Computed properties of BaZnGeSi2 (I-4m2)

This crystal was modelled from BaZnAlSi2 (I-4m2) by replacing Al by Ge.

We optimised the atoms and lattice with plane-wave r2SCAN, keeping the symmetry. For comparison we relaxed it with PBEsol.

Computing times, on virtual CPUs of a shared AMD EPYC server
Method | k-points | One run
r2SCAN | 9×9×9 | 54 s on 1 CPU
PBEsol | 9×9×9 | 36 s on 1 CPU
r2SCAN+SOC | 9×9×9 | 1.8 min on 1 CPU
HSE06 | 7×7×7 | 51 s on 4 CPUs
HSE03 | 7×7×7 | 52 s on 4 CPUs
One run is the wall time to compute the 5-atom cell from scratch, at fixed geometry with those k-points, plus any analysis of its bands, orbitals and charges, which differs between methods.

The plasma energy is the unscreened one, from the bands' slopes on the Fermi surface, which was sampled on a fine grid of its own, and not on the k-mesh. It is not the plasmon's energy, which is shifted by transitions between bands. Among metals that have been measured, Drude fits to optical data mostly come within 10% of such values for simple and noble metals. They are up to about 40% lower for transition metals and their compounds, and lower still for strongly correlated ones. The mean over directions is a root mean square, and can be far from the value in any one direction: here the values in the basal plane and along c differ by a factor of up to 3.6. The resistivity is only the part that phonons cause in a perfect, ordered crystal, by the Boltzmann equation with harmonic phonons and no thermal expansion. In tests, half of 74 compounds measured 1.1 to 2 times r2SCAN's value, or 1.2 to 2.1 times PBEsol's, in part from their defects. A quarter measured more, carbides often several times as much, and a few about a third less than was computed. The mean over directions is the inverse of the mean conductivity, and is near a polycrystal's value.

The crystal is tetragonal (I-4m2). Its primitive cell in fractional coordinates:
a, b, c = 4.747, 4.747, 5.803 Å; α, β, γ = 114.14°, 65.86°, 90°
Ge 0.75 0.75 0.5
Si 0.3712 0.6288 0.2576
Si 0.6288 0.3712 0.7424
Zn 0.25 0.25 0.5
Ba 0 0 0

Method | Formation energy (eV/atom) | Volume per atom (Å³) | Resistivity from phonons at 300 K (mean over directions), in μΩ cm | Drude plasma energy (mean over directions), in eV
r2SCAN | −0.223 | 21.33 | 43.5 | 4.60
PBEsol | −0.274 | 20.61 | 33.0 | 4.66

It has no band gap in r2SCAN. It has none in HSE06 or HSE03 either.

At 0 K, r2SCAN finds no imaginary vibration in a supercell of 135 atoms.